Relaxed structures: BiNbC2

Hydrostatic pressure was applied to BiNbC2. The atoms and the lattice relaxed at each pressure.

BiNbC2 (P63mc), unstable to distortion according to a learned potential, relaxed in PBE+D3(BJ) (GPAW):
{"group": "P6_3mc", "cell": {"a": 3.455, "c": 14.196}, "sites": [["Bi", "2b", "1/3", "2/3", 0.4522], ["C", "2a", 0, 0, 0.0331], ["C", "2b", "1/3", "2/3", 0.2126], ["Nb", "2a", 0, 0, 0.1782]]}

BiNbC2 (P63mc), unstable to distortion according to a learned potential, relaxed in LDA (VASP):
{"group": "P6_3mc", "cell": {"a": 3.451, "c": 14.402}, "sites": [["Bi", "2b", "1/3", "2/3", 0.4543], ["C", "2a", 0, 0, 0.0338], ["C", "2b", "1/3", "2/3", 0.2109], ["Nb", "2a", 0, 0, 0.177]]}

BiNbC2 (P63mc), at 0.5 GPa, relaxed in PBE+D3(BJ) (GPAW):
{"group": "P6_3mc", "cell": {"a": 3.45, "c": 14.092}, "sites": [["Bi", "2b", "1/3", "2/3", 0.4512], ["C", "2a", 0, 0, 0.0327], ["C", "2b", "1/3", "2/3", 0.2136], ["Nb", "2a", 0, 0, 0.1786]]}

BiNbC2 (P63mc), at 0.5 GPa, relaxed in LDA (VASP):
{"group": "P6_3mc", "cell": {"a": 3.447, "c": 14.231}, "sites": [["Bi", "2b", "1/3", "2/3", 0.4526], ["C", "2a", 0, 0, 0.0331], ["C", "2b", "1/3", "2/3", 0.2126], ["Nb", "2a", 0, 0, 0.1778]]}

BiNbC2 (P63mc), at 0.5 GPa, relaxed in r2SCAN+D3(BJ)-ATM (our DFT code):
{"group": "P6_3mc", "cell": {"a": 3.461, "c": 14.647}, "sites": [["Bi", "2b", "1/3", "2/3", 0.4573], ["C", "2a", 0, 0, 0.0344], ["C", "2b", "1/3", "2/3", 0.2083], ["Nb", "2a", 0, 0, 0.176]]}

BiNbC2 (P63mc), at 1 GPa, relaxed in PBE+D3(BJ) (GPAW):
{"group": "P6_3mc", "cell": {"a": 3.446, "c": 14.003}, "sites": [["Bi", "2b", "1/3", "2/3", 0.4503], ["C", "2a", 0, 0, 0.0323], ["C", "2b", "1/3", "2/3", 0.2144], ["Nb", "2a", 0, 0, 0.179]]}

BiNbC2 (P63mc), at 1 GPa, relaxed in LDA (VASP):
{"group": "P6_3mc", "cell": {"a": 3.443, "c": 14.098}, "sites": [["Bi", "2b", "1/3", "2/3", 0.4512], ["C", "2a", 0, 0, 0.0325], ["C", "2b", "1/3", "2/3", 0.2139], ["Nb", "2a", 0, 0, 0.1784]]}

BiNbC2 (P63mc), at 1 GPa, relaxed in r2SCAN+D3(BJ)-ATM (our DFT code):
{"group": "P6_3mc", "cell": {"a": 3.457, "c": 14.501}, "sites": [["Bi", "2b", "1/3", "2/3", 0.4559], ["C", "2a", 0, 0, 0.0339], ["C", "2b", "1/3", "2/3", 0.2095], ["Nb", "2a", 0, 0, 0.1767]]}

BiNbC2 (P63mc), at 2 GPa, relaxed in PBE+D3(BJ) (GPAW):
{"group": "P6_3mc", "cell": {"a": 3.437, "c": 13.853}, "sites": [["Bi", "2b", "1/3", "2/3", 0.4488], ["C", "2a", 0, 0, 0.0317], ["C", "2b", "1/3", "2/3", 0.2159], ["Nb", "2a", 0, 0, 0.1796]]}

BiNbC2 (P63mc), at 2 GPa, relaxed in LDA (VASP):
{"group": "P6_3mc", "cell": {"a": 3.435, "c": 13.889}, "sites": [["Bi", "2b", "1/3", "2/3", 0.449], ["C", "2a", 0, 0, 0.0317], ["C", "2b", "1/3", "2/3", 0.216], ["Nb", "2a", 0, 0, 0.1793]]}

BiNbC2 (P63mc), at 2 GPa, relaxed in r2SCAN+D3(BJ)-ATM (our DFT code):
{"group": "P6_3mc", "cell": {"a": 3.449, "c": 14.277}, "sites": [["Bi", "2b", "1/3", "2/3", 0.4538], ["C", "2a", 0, 0, 0.033], ["C", "2b", "1/3", "2/3", 0.2115], ["Nb", "2a", 0, 0, 0.1777]]}
